Computed properties of MgHg3Ge2Se8 (C2)

This crystal was derived from Hg2GeSe4 (I-4) by replacing 25% of the Hg by Mg in an ordered pattern.

Method
Structure relaxed by PBE in the program VASP. Relaxed separately: the machine-learned potential PET-OMat-S.

Computing times, on virtual CPUs of a shared server
Method | k-points | One run
PBE (VASP) | 4×4×3 | 5 min on 2 CPUs
PET-OMat-S | n/a | under 1 s on 1 CPU
One run is the wall time to compute the 14-atom cell from scratch, at fixed geometry with those k-points, plus any analysis of its bands, orbitals and charges, which differs between methods.

Spin-orbit coupling is left out of the properties listed below, though the crystal holds Hg.

Structure
The crystal is monoclinic, C2 (No. 5), with a = 8.228 Å, b = 11.543 Å, c = 8.232 Å, β = 90.0°. Its sites are Ge 4c (0.253, 0.2498, 0.248); Se 4c (0.477, 0.3823, 0.216), 4c (0.026, 0.3810, 0.271), 4c (0.283, 0.1213, 0.477), 4c (0.228, 0.1154, 0.025); Mg 2a (0, 0.4988, 0); Hg 2b (0, 0.0010, 1/2), 4c (0.251, 0.7503, 0.248). Mg has 4 Se at 2.62 Å; Hg has 4 Se at 2.71 to 2.74 Å; Ge has 4 Se at 2.41 Å.

Properties
Band gap (eV): PBE gives 0.52
Formation energy (eV/atom): PBE gives −0.373, PET-OMat-S gives −0.372
Volume per atom (Å³): PBE gives 27.93, PET-OMat-S gives 27.96
Bulk modulus (GPa): PET-OMat-S gives 27
Harmonic-mean electron mass (m_e): PBE gives 0.083

In PBE the gap is direct in this ordered cell; the valence edge is mainly Se p; the conduction edge is mainly Se p, Hg s and Se s.

Stability
At 0 K, PET-OMat-S finds no imaginary vibration at the zone centre.